Relaxed structures: Ru4Ge3C

A uniaxial stress strained Ru4Ge3C along [0001]. Positive strain is tensile. Indices refer to the conventional cell of the ordered crystal (R3). The atoms and the rest of the lattice relaxed, so that the only stress is the imposed one.

Ru4Ge3C (R3), +0.5% uniaxial strain along [0001], relaxed in PBE (Quantum ESPRESSO):
{"group": "R3", "cell": {"a": 7.062, "c": 7.748}, "sites": [["C", "3a", 0, 0, 0.0659], ["Ge", "9b", 0.1207, 0.73, 0.296], ["Ru", "3a", 0, 0, 0.3401], ["Ru", "9b", 0.1121, 0.4342, 0.5686]]}

Ru4Ge3C (R3), +1% uniaxial strain along [0001], relaxed in PBE (Quantum ESPRESSO):
{"group": "R3", "cell": {"a": 7.054, "c": 7.786}, "sites": [["C", "3a", 0, 0, 0.0654], ["Ge", "9b", 0.1205, 0.7299, 0.2967], ["Ru", "3a", 0, 0, 0.3397], ["Ru", "9b", 0.1118, 0.434, 0.5683]]}

Ru4Ge3C (R3), +1.5% uniaxial strain along [0001], relaxed in PBE (Quantum ESPRESSO):
{"group": "R3", "cell": {"a": 7.047, "c": 7.825}, "sites": [["C", "3a", 0, 0, 0.0649], ["Ge", "9b", 0.1203, 0.7297, 0.2974], ["Ru", "3a", 0, 0, 0.3393], ["Ru", "9b", 0.1115, 0.4337, 0.5679]]}

Ru4Ge3C (R3), +1.5% uniaxial strain along [0001], other dimensions held, relaxed in PBE (Quantum ESPRESSO):
{"group": "R3", "cell": {"a": 7.07, "c": 7.825}, "sites": [["C", "3a", 0, 0, 0.0647], ["Ge", "9b", 0.1207, 0.7302, 0.2974], ["Ru", "3a", 0, 0, 0.3376], ["Ru", "9b", 0.1124, 0.4336, 0.5685]]}
